Trigonal HfZr2S4Se2 from first principles

The starting structure is that of ZrS2 (P-3m1), with 1/3 of the Zr replaced by Hf and 1/3 of the S replaced by Se in one ordered arrangement.

Method
We optimised the atoms and lattice with plane-wave r2SCAN+D3(BJ) in our DFT code, keeping the symmetry. For comparison we relaxed it with the hybrid HSE06+D3(BJ) (our DFT code) and rVV10 (our DFT code).

Computing times, on virtual CPUs of a shared AMD EPYC server
Method | k-points | One run
r2SCAN+D3(BJ) (our DFT code) | 9×9×2 | 41 s on 1 CPU
r2SCAN+D3(BJ) (VASP) | 9×9×2 | not given
rVV10 (our DFT code) | 9×9×2 | 26 s on 1 CPU
r2SCAN (VASP) | 9×9×2 | not given
HISS (our DFT code) | 5×5×1 | 63 s on 1 CPU
HSE06+D3(BJ) (our DFT code) | 9×9×2 | 41 s on 6 CPUs
HSE06+SOC (VASP) | 5×5×1 | not given
One run is the wall time to compute the 9-atom cell from scratch, at fixed geometry with those k-points, plus any analysis of its bands, orbitals and charges, which differs between methods.

The formation energy's elemental references include the S8 molecule. HSE06+D3(BJ) (our DFT code): In tests on layered crystals, this functional made a layer's own lattice about 1% too small, and put the layers about 3% too close.

Structure
The crystal is trigonal, P-3m1 (No. 164), with a = 3.694 Å, c = 17.906 Å. Its sites are S 2d (1/3, 2/3, 0.0786), 2d (2/3, 1/3, 0.2455); Se 2d (1/3, 2/3, 0.4150); Zr 2c (0, 0, 0.3239); Hf 1a (0, 0, 0). Hf has 6 S at 2.55 Å; Zr has 3 S at 2.55 and 3 Se at 2.69 Å.

Properties
Property | r2SCAN+D3(BJ) | HSE06+D3(BJ) | rVV10
Band gap (eV) | 0.87 | 1.10 | 0.55
Formation energy (eV/atom) | −1.780 | −1.761 | −1.570
Volume per atom (Å³) | 23.51 | 22.10 | 23.92
Bulk modulus (GPa) | n/a | n/a | 38
Harmonic-mean electron mass (m_e) | 0.601 | 0.538 | 0.581
Harmonic-mean hole mass (m_e) | 0.35 | 0.38 | 0.32

In r2SCAN+D3(BJ) the gap is indirect; the valence edge is mainly Se p and S p; the conduction edge is mainly Zr d. The hybrid HISS in our DFT code disagrees on the band gap, giving 1.59 eV. LDA in the program VASP disagrees on the band gap, giving 0.20 eV.

Stability
At 0 K, r2SCAN+D3(BJ) finds no imaginary vibration at the zone centre, though local-orbital optB88-vdW in the program CP2K finds a vibration that is very soft or unstable.